Relaxed structures: Co4Ni3Cu3

The amount of Pt in Co4Ni3Cu3 was varied, by putting it in place of one Ni atom (site 1 of 3) in cells of 40 and 20 atoms. In each cell the atoms and the lattice relaxed.

Co4Ni3Cu3 (P3m1), spin-polarized, relaxed in r2SCAN:
{"group": "P3m1", "cell": {"a": 2.474, "c": 20.549}, "sites": [["Co", "1a", 0, 0, 0.3542], ["Co", "1a", 0, 0, 0.7512], ["Co", "1c", "2/3", "1/3", 0.0526], ["Co", "1c", "2/3", "1/3", 0.4487], ["Cu", "1a", 0, 0, 0.9498], ["Cu", "1c", "2/3", "1/3", 0.2511], ["Cu", "1c", "2/3", "1/3", 0.6484], ["Ni", "1a", 0, 0, 0.1494], ["Ni", "1a", 0, 0, 0.5465], ["Ni", "1c", "2/3", "1/3", 0.8482]]}

Pt substituting for Ni (site 1 of 3) in Co4Ni3Cu3 (P3m1), 8.33% Pt, spin-polarized, relaxed in PBEsol:
{"group": "P3m1", "cell": {"a": 4.955, "c": 20.36}, "sites": [["Co", "1a", 0, 0, 0.3562], ["Co", "1a", 0, 0, 0.7507], ["Co", "1b", "1/3", "2/3", 0.051], ["Co", "1b", "1/3", "2/3", 0.4503], ["Co", "3d", 0.0008, 0.5004, 0.356], ["Co", "3d", 0.3335, 0.1667, 0.4503], ["Co", "3d", 0.3393, 0.1696, 0.0492], ["Co", "3d", 0.5, 0.0001, 0.7508], ["Cu", "1a", 0, 0, 0.9482], ["Cu", "1b", "1/3", "2/3", 0.2521], ["Cu", "1b", "1/3", "2/3", 0.6489], ["Cu", "3d", 0.0006, 0.5003, 0.9478], ["Cu", "3d", 0.3333, 0.1667, 0.6488], ["Cu", "3d", 0.3364, 0.1682, 0.2546], ["Ni", "1a", 0, 0, 0.5473], ["Ni", "1b", "1/3", "2/3", 0.8463], ["Ni", "3d", 0.3331, 0.1666, 0.8464], ["Ni", "3d", 0.5, 0, 0.5474], ["Ni", "3d", 0.5004, 0.0009, 0.1485], ["Pt", "1a", 0, 0, 0.1499]]}

Pt substituting for Ni (site 1 of 3) in Co4Ni3Cu3 (P3m1), 8.33% Pt, spin-polarized, relaxed in r2SCAN:
{"group": "P3m1", "cell": {"a": 4.974, "c": 20.628}, "sites": [["Co", "1a", 0, 0, 0.3565], ["Co", "1a", 0, 0, 0.7505], ["Co", "1b", "1/3", "2/3", 0.0509], ["Co", "1b", "1/3", "2/3", 0.4502], ["Co", "3d", 0.0007, 0.5004, 0.3561], ["Co", "3d", 0.3335, 0.1667, 0.4501], ["Co", "3d", 0.3388, 0.1694, 0.0493], ["Co", "3d", 0.5, 0, 0.7505], ["Cu", "1a", 0, 0, 0.948], ["Cu", "1b", "1/3", "2/3", 0.252], ["Cu", "1b", "1/3", "2/3", 0.6484], ["Cu", "3d", 0.0005, 0.5003, 0.9477], ["Cu", "3d", 0.3334, 0.1667, 0.6484], ["Cu", "3d", 0.3365, 0.1682, 0.2547], ["Ni", "1a", 0, 0, 0.5472], ["Ni", "1b", "1/3", "2/3", 0.8468], ["Ni", "3d", 0.3332, 0.1666, 0.8468], ["Ni", "3d", 0.5, 0, 0.5472], ["Ni", "3d", 0.5004, 0.0008, 0.1489], ["Pt", "1a", 0, 0, 0.1504]]}

Pt substituting for Ni (site 1 of 3) in Co4Ni3Cu3 (P3m1), 16.7% Pt, spin-polarized, relaxed in PBEsol:
20
Lattice="2.5057 0 0 -1.2528 2.17 0 0 0 40.6215" pbc="T T T"
Co 1.253 0.723 0.841
Pt 0 0 3.034
Cu 1.253 0.723 5.321
Co 0 0 7.378
Co 1.253 0.723 9.284
Ni 0 0 11.247
Cu 1.253 0.723 13.3
Co 0 0 15.36
Ni 1.253 0.723 17.29
Cu 0 0 19.342
Co 1.253 0.723 21.401
Ni 0 0 23.33
Cu 1.253 0.723 25.384
Co 0 0 27.45
Co 1.253 0.723 29.356
Ni 0 0 31.319
Cu 1.253 0.723 33.371
Co 0 0 35.432
Ni 1.253 0.723 37.361
Cu 0 0 39.416

Pt substituting for Ni (site 1 of 3) in Co4Ni3Cu3 (P3m1), 16.7% Pt, spin-polarized, relaxed in r2SCAN:
20
Lattice="2.5135 0 0 -1.2568 2.1768 0 0 0 41.1826" pbc="T T T"
Co 1.257 0.726 0.858
Pt 0 0 3.086
Cu 1.257 0.726 5.397
Co 0 0 7.48
Co 1.257 0.726 9.406
Ni 0 0 11.395
Cu 1.257 0.726 13.468
Co 0 0 15.561
Ni 1.257 0.726 17.535
Cu 0 0 19.603
Co 1.257 0.726 21.696
Ni 0 0 23.667
Cu 1.257 0.726 25.737
Co 0 0 27.835
Co 1.257 0.726 29.76
Ni 0 0 31.75
Cu 1.257 0.726 33.823
Co 0 0 35.916
Ni 1.257 0.726 37.891
Cu 0 0 39.96
